Crystal record: Ca2AuGa3 (Cm)

This crystal was built from Ca2AuZn3 (Cm) by replacing Zn by Ga.

How was it computed?
We optimised the atoms and lattice with plane-wave r2SCAN, keeping the symmetry. For comparison we relaxed it with PBEsol.

Computing times, on virtual CPUs of a shared AMD EPYC server
Method | k-points | One run
r2SCAN | 10×10×7 | 3.1 min on 1 CPU
PBEsol | 10×10×7 | 1.9 min on 1 CPU
r2SCAN+SOC | 10×10×7 | 2.4 min on 4 CPUs
HSE06 | 8×8×6 | 2.3 min on 6 CPUs
HSEsol+SOC | 8×8×6 | 6 min on 16 CPUs
One run is the wall time to compute the 6-atom cell from scratch, at fixed geometry with those k-points, plus any analysis of its bands, orbitals and charges, which differs between methods.

The plasma energy is the unscreened one, from the bands' slopes on the Fermi surface, which was sampled on a fine grid of its own, and not on the k-mesh. It is not the plasmon's energy, which is shifted by transitions between bands. Among metals that have been measured, Drude fits to optical data mostly come within 10% of such values for simple and noble metals. They are up to about 40% lower for transition metals and their compounds, and lower still for strongly correlated ones. The mean over directions is a root mean square. Spin-orbit coupling can matter with Au: in tests on metals with 5d elements, it lowered the plasma energy by 5% typically and 17% at most. The resistivity is only the part that phonons cause in a perfect, ordered crystal, by the Boltzmann equation with harmonic phonons and no thermal expansion. In tests, half of 74 compounds measured 1.1 to 2 times r2SCAN's value, or 1.2 to 2.1 times PBEsol's, in part from their defects. A quarter measured more, carbides often several times as much, and a few about a third less than was computed. Spin-orbit coupling is left out, and can matter with Au: in tests with Ta, W, Re, Ir and Pt, leaving it out put the resistivity 4 to 36% low. The mean over directions is the inverse of the mean conductivity, and is near a polycrystal's value.

Where are the atoms?
The crystal is monoclinic (Cm). Its primitive cell in extended XYZ format, in Å:
6
Lattice="5.3005 -2.2218 0.0176 5.3005 2.2218 0.0176 -4.8956 0 5.3629" pbc="T T T"
Ca 5.692 0 5.388
Ca 7.667 0 2.195
Ga 2.564 0 4.347
Ga 0.144 0 3.212
Ga -1.717 0 5.251
Au 4.552 0 2.199

What does the calculation predict?
Property | r2SCAN | PBEsol
Formation energy (eV/atom) | −0.685 | −0.648
Volume per atom (Å³) | 21.12 | 20.62
Resistivity from phonons at 300 K (mean over directions), in μΩ cm | 31.2 | 29.2
Drude plasma energy (mean over directions), in eV | 4.01 | 3.93

It has no band gap in r2SCAN. It has none in HSE06 or HSEsol+SOC either.

What is known of its stability?
At 0 K, r2SCAN finds no imaginary vibration in a supercell of 108 atoms.